Ba2Au3Bi3O8 (R32)

The starting structure is that of SrPd3O4 (Pm-3n), with Sr replaced by Ba and Pd replaced by equal parts of Au and Bi in one ordered arrangement.

We optimised the atoms and lattice with plane-wave PBE in VASP, keeping the symmetry. For comparison we relaxed it with the machine-learned potential MACE-MPA-0.

Computing times, on virtual CPUs of a shared server
Method | k-points | One run
PBE (VASP) | 5×5×5 | 3.5 min on 2 CPUs
MACE-MPA-0 | n/a | under 1 s on 1 CPU
One run is the wall time to compute the 16-atom cell from scratch, at fixed geometry with those k-points, plus any analysis of its bands, orbitals and charges, which differs between methods.

A machine-learned potential finds that this structure, once disturbed, distorts and gains at least 163 meV per atom. The density of states is a broadened average over interpolated bands, and can be 20% or more from the value at the Fermi level itself.

Property | Method and value
Formation energy (eV/atom) | PBE gives −1.002, MACE-MPA-0 gives −1.135
Volume per atom (Å³) | PBE gives 17.39, MACE-MPA-0 gives 17.79
Density of states within 0.4 eV of E_F (states/eV per atom) | PBE gives 0.33

It has no band gap in PBE, and the states at the Fermi level are mainly O p and Au d.

At 0 K, MACE-MPA-0 finds it unstable, with imaginary vibration at the zone centre (down to 210i cm⁻¹).

The crystal is trigonal (R32). Its primitive cell in fractional coordinates:
a, b, c = 6.529, 6.529, 6.529 Å; α, β, γ = 89.84°, 89.84°, 89.84°
O 0 0 0
O 0 0.5142 0.4858
O 0.5142 0.4858 0
O 0.4858 0 0.5142
O 0.9907 0.5 0.0093
O 0.5 0.0093 0.9907
O 0.0093 0.9907 0.5
O 0.5 0.5 0.5
Ba 0.2573 0.2573 0.2573
Ba 0.7427 0.7427 0.7427
Au 0.2531 0.7469 0.5
Au 0.7469 0.5 0.2531
Au 0.5 0.2531 0.7469
Bi 0.7456 0 0.2544
Bi 0.2544 0.7456 0
Bi 0 0.2544 0.7456